Relaxed structures: Sn3GeSi10

One point defect at a time was put into Sn3GeSi10: Ge-on-Si antisite (site 2 of 10); Si vacancy (site 6 of 10); H interstitial. The perfect cell has 42 atoms. Its lattice was held, and the atoms relaxed.

A neutral Ge-on-Si antisite (site 2 of 10) in Sn3GeSi10 (Cm), 42-atom cell, relaxed in r2SCAN:
42
Lattice="-6.6755 -6.0026 -0.0082 6.6755 -6.0026 0.0082 -1.1988 0 12.0462" pbc="T T T"
Si -2.454 -8.007 0.445
Si -2.454 -3.998 0.445
Si 4.216 -6.003 0.461
Si 1.832 -10.008 0.791
Si 1.825 -6.003 0.791
Si 1.832 -1.997 0.791
Si 1.168 -8.009 1.919
Si -5.515 -6.003 1.916
Si 1.168 -3.997 1.919
Si -1.141 -8.033 2.448
Si -1.141 -3.972 2.448
Si 5.525 -6.003 2.472
Si -1.643 -10.011 3.693
Ge -1.644 -6.003 3.692
Si -1.643 -1.994 3.693
Sn 2.502 -8.005 4.109
Sn -4.211 -6.003 4.12
Sn 2.502 -4 4.109
Sn -4.899 -8.014 5.823
Sn 1.789 -6.003 5.821
Sn -4.899 -3.991 5.823
Ge -0.819 -10 5.968
Ge -0.803 -6.003 6.003
Ge -0.819 -2.005 5.968
Si -1.349 -8.007 7.234
Si 5.334 -6.003 7.229
Si -1.349 -3.998 7.234
Si -3.55 -8.003 8.008
Si 3.133 -6.003 8.007
Si -3.55 -4.002 8.008
Si 2.61 -8 9.205
Si -4.068 -6.003 9.204
Si 2.61 -4.005 9.205
Sn 0.014 -8.007 9.448
Sn -6.663 -6.003 9.434
Sn 0.014 -3.998 9.448
Si -0.677 -10.008 10.883
Si -0.677 -6.003 10.879
Si -0.677 -1.998 10.883
Si -3.017 -10.008 11.316
Si -3.013 -6.003 11.321
Si -3.017 -1.997 11.316

A neutral Ge-on-Si antisite (site 2 of 10) in Sn3GeSi10 (Cm), 42-atom cell, relaxed in PBEsol:
42
Lattice="-6.6564 -5.9568 -0.0101 6.6564 -5.9568 0.0101 -1.192 0 12.0304" pbc="T T T"
Si -2.449 -7.946 0.446
Si -2.449 -3.967 0.446
Si 4.201 -5.957 0.465
Si 1.833 -9.933 0.783
Si 1.825 -5.957 0.782
Si 1.833 -1.981 0.783
Si 1.161 -7.948 1.902
Si -5.505 -5.957 1.898
Si 1.161 -3.965 1.902
Si -1.138 -7.974 2.433
Si -1.138 -3.939 2.433
Si 5.508 -5.957 2.461
Si -1.627 -9.935 3.68
Ge -1.627 -5.957 3.678
Si -1.627 -1.978 3.68
Sn 2.501 -7.945 4.085
Sn -4.193 -5.957 4.093
Sn 2.501 -3.969 4.085
Sn -4.888 -7.953 5.842
Sn 1.783 -5.957 5.841
Sn -4.888 -3.961 5.842
Ge -0.827 -9.924 5.952
Ge -0.809 -5.957 5.988
Ge -0.827 -1.989 5.952
Si -1.344 -7.947 7.225
Si 5.32 -5.957 7.222
Si -1.344 -3.967 7.225
Si -3.532 -7.942 8.016
Si 3.133 -5.957 8.017
Si -3.532 -3.972 8.016
Si 2.605 -7.939 9.211
Si -4.053 -5.957 9.208
Si 2.605 -3.975 9.211
Sn 0.017 -7.946 9.428
Sn -6.64 -5.957 9.412
Sn 0.017 -3.967 9.428
Si -0.676 -9.932 10.87
Si -0.676 -5.957 10.864
Si -0.676 -1.982 10.87
Si -3.003 -9.932 11.312
Si -2.998 -5.957 11.316
Si -3.003 -1.981 11.312

A neutral Si vacancy (site 6 of 10) in Sn3GeSi10 (Cm), 42-atom cell, relaxed in r2SCAN:
41
Lattice="-6.6755 -6.0026 -0.0082 6.6755 -6.0026 0.0082 -1.1988 0 12.0462" pbc="T T T"
Si -2.468 -7.963 0.419
Si -2.468 -4.042 0.419
Si 4.25 -6.003 0.473
Si 1.854 -6.003 0.648
Si 1.829 -9.978 0.774
Si 1.829 -2.027 0.774
Si 1.144 -7.955 1.84
Si 1.144 -4.05 1.84
Si -5.513 -6.003 1.868
Si -1.159 -7.991 2.433
Si -1.159 -4.014 2.433
Si 5.555 -6.003 2.491
Si -1.624 -9.99 3.694
Si -1.638 -6.003 3.68
Si -1.624 -2.016 3.694
Sn 2.5 -7.968 4.041
Sn 2.5 -4.038 4.041
Sn -4.173 -6.003 4.065
Sn -4.899 -8.022 5.819
Sn -4.899 -3.983 5.819
Sn 1.747 -6.003 5.861
Ge -0.826 -9.972 5.999
Ge -0.875 -6.003 5.972
Ge -0.826 -2.034 5.999
Si 5.352 -6.003 7.219
Si -1.35 -7.971 7.298
Si -1.35 -4.034 7.298
Si -3.579 -7.999 8.04
Si 3.168 -6.003 8.025
Si -3.579 -4.006 8.04
Si 2.601 -7.977 9.23
Si 2.601 -4.028 9.23
Si -4.075 -6.003 9.268
Sn -6.678 -6.003 9.451
Sn 0 -7.562 9.58
Sn 0 -4.443 9.58
Si -0.67 -9.845 10.859
Si -0.67 -2.161 10.859
Si -3 -9.982 11.331
Si -2.9 -6.003 11.315
Si -3 -2.024 11.331

A neutral Si vacancy (site 6 of 10) in Sn3GeSi10 (Cm), 42-atom cell, relaxed in PBEsol:
41
Lattice="-6.6564 -5.9568 -0.0101 6.6564 -5.9568 0.0101 -1.192 0 12.0304" pbc="T T T"
Si -2.446 -7.887 0.405
Si -2.446 -4.027 0.405
Si 1.811 -5.957 0.519
Si 4.215 -5.957 0.479
Si 1.839 -9.909 0.763
Si 1.839 -2.005 0.763
Si 1.141 -7.878 1.796
Si 1.141 -4.035 1.796
Si -5.5 -5.957 1.856
Si -1.15 -7.931 2.415
Si -1.15 -3.982 2.415
Si 5.534 -5.957 2.48
Si -1.611 -9.912 3.684
Si -1.615 -5.957 3.673
Si -1.611 -2.002 3.684
Sn 2.491 -7.886 4.002
Sn -4.15 -5.957 4.046
Sn 2.491 -4.028 4.002
Sn -4.881 -7.973 5.821
Sn -4.881 -3.94 5.821
Sn 1.73 -5.957 5.887
Ge -0.83 -9.887 5.989
Ge -0.894 -5.957 5.981
Ge -0.83 -2.026 5.989
Si 5.338 -5.957 7.211
Si -1.335 -7.916 7.323
Si -1.335 -3.997 7.323
Si -3.568 -7.942 8.044
Si 3.159 -5.957 8.044
Si -3.568 -3.971 8.044
Si 2.573 -7.919 9.243
Si 2.573 -3.995 9.243
Si -4.053 -5.957 9.274
Sn -6.652 -5.957 9.428
Sn -0.026 -7.491 9.635
Sn -0.026 -4.423 9.635
Si -0.67 -9.788 10.847
Si -0.67 -2.126 10.847
Si -2.989 -9.912 11.328
Si -2.789 -5.957 11.279
Si -2.989 -2.002 11.328

A neutral H interstitial in Sn3GeSi10 (Cm), 42-atom cell, relaxed in r2SCAN:
43
Lattice="-6.6755 -6.0026 -0.0082 6.6755 -6.0026 0.0082 -1.1988 0 12.0462" pbc="T T T"
Si 4.205 -6.004 0.45
Si -2.471 -4 0.442
Si -2.472 -8.003 0.456
Si 1.826 -9.977 0.786
Si 1.826 -6.03 0.786
Si 1.821 -2.001 0.806
Si -5.509 -5.967 1.894
Si 1.167 -4.037 1.902
Si 1.156 -8.003 1.959
Si 5.527 -5.948 2.431
Si -1.148 -4.056 2.422
Si -1.16 -8.003 2.468
H 0.426 -2.001 3.479
Si -1.117 -2.001 3.628
Si -1.656 -9.998 3.691
Si -1.656 -6.009 3.691
Sn 2.777 -8.003 3.988
Sn -4.192 -5.975 4.102
Sn 2.484 -4.03 4.11
Sn 1.769 -9.886 5.823
Sn 1.769 -6.121 5.823
Sn -4.904 -8.003 5.879
Ge -0.83 -10.006 5.966
Ge -0.83 -6.001 5.966
Ge -0.833 -2.001 6.031
Si -1.346 -8.003 7.228
Si -1.353 -4.01 7.25
Si 5.322 -5.994 7.258
Si -3.533 -8.003 8.034
Si 3.115 -6.003 8.016
Si -3.56 -4.001 8.008
Si 2.611 -8.003 9.222
Si -4.08 -6.001 9.205
Si 2.596 -4.003 9.213
Sn 0.012 -8.003 9.442
Sn -6.672 -5.995 9.454
Sn 0.003 -4.009 9.462
Si -0.691 -9.994 10.887
Si -0.691 -6.013 10.887
Si -0.677 -2.001 10.89
Si -3.031 -10.005 11.32
Si -3.031 -6.002 11.32
Si -3.009 -2.001 11.327

A neutral H interstitial in Sn3GeSi10 (Cm), 42-atom cell, relaxed in PBEsol:
43
Lattice="-6.6564 -5.9568 -0.0101 6.6564 -5.9568 0.0101 -1.192 0 12.0304" pbc="T T T"
Si -2.474 -3.966 0.445
Si -2.473 -7.942 0.459
Si 4.183 -5.962 0.455
Si 1.815 -9.897 0.784
Si 1.815 -5.988 0.784
Si 1.815 -1.986 0.81
Si -5.498 -5.922 1.892
Si 1.159 -4.006 1.902
Si 1.142 -7.942 1.961
Si 5.505 -5.9 2.423
Si -1.151 -4.028 2.413
Si -1.168 -7.942 2.461
H 0.509 -1.986 3.445
Si -1.059 -1.986 3.61
Si -1.66 -9.922 3.686
Si -1.66 -5.963 3.686
Sn 2.821 -7.942 3.945
Sn -4.19 -5.915 4.103
Sn 2.466 -4.013 4.113
Sn 1.767 -9.769 5.823
Sn 1.767 -6.115 5.823
Sn -4.889 -7.942 5.883
Ge -0.829 -9.926 5.95
Ge -0.829 -5.959 5.95
Ge -0.836 -1.986 6.01
Si -1.347 -7.942 7.219
Si 5.308 -5.946 7.245
Si -1.348 -3.982 7.235
Si -3.522 -7.942 8.038
Si 3.108 -5.959 8.012
Si -3.548 -3.969 8.002
Si 2.609 -7.942 9.223
Si -4.069 -5.952 9.203
Si 2.587 -3.976 9.213
Sn 0.015 -7.942 9.421
Sn -6.654 -5.949 9.433
Sn 0.002 -3.979 9.443
Si -0.693 -9.916 10.874
Si -0.693 -5.969 10.874
Si -0.673 -1.986 10.881
Si -3.023 -9.93 11.313
Si -3.023 -5.954 11.313
Si -2.995 -1.986 11.32
